V3MoAl2N2 (P3m1)

V3MoAl2N2 was derived from Ti3MoAl2N2 (P3m1; itself made from Ti2AlN by substitution) by replacing Ti by V.

PBEsol: plane-wave DFT, gave the structure
MACE-MPA-0: machine-learned potential, relaxed for itself

Computing times, on virtual CPUs of a shared Intel Xeon (Granite Rapids) server
Method | k-points | One run
PBEsol | 13×13×3 | 51 s on 1 CPU
r2SCAN | 13×13×3 | 1.8 min on 2 CPUs
MACE-MPA-0 | n/a | under 1 s on 1 CPU
One run is the wall time to compute the 8-atom cell from scratch, at fixed geometry with those k-points, plus any analysis of its bands, orbitals and charges, which differs between methods.

The resistivity is only the part that phonons cause in a perfect, ordered crystal, by the Boltzmann equation with harmonic phonons and no thermal expansion. In tests, half of 39 compounds measured 1.2 to 2 times PBEsol's, in part from their defects. A third measured more, carbides often several times as much, and a few somewhat less. The mean over directions is the inverse of the mean conductivity, and is near a polycrystal's value.

Property | PBEsol | MACE-MPA-0
Formation energy (eV/atom) | −0.746 | −0.618
Volume per atom (Å³) | 11.70 | 11.86
Resistivity from phonons at 300 K (mean over directions), in μΩ cm | 44.4 | n/a
Bulk modulus (GPa) | n/a | 211

It has no band gap in PBEsol, and the states at the Fermi level are mainly V d.

At 0 K, PBEsol finds no imaginary vibration in a supercell of 144 atoms.

The crystal is trigonal (P3m1). Its primitive cell in JSON:
{"lattice_angstrom": [[2.8511, 0.0, 0.0], [-1.4255, 2.4691, 0.0], [0.0, 0.0, 13.2997]], "species": ["N", "N", "Al", "Al", "V", "V", "V", "Mo"], "fractional": [[0.3333, 0.6667, 0.0077], [0.3333, 0.6667, 0.4979], [0.6667, 0.3333, 0.7421], [0.0, 0.0, 0.2538], [0.6667, 0.3333, 0.0939], [0.0, 0.0, 0.5802], [0.6667, 0.3333, 0.4156], [0.0, 0.0, 0.9088]]}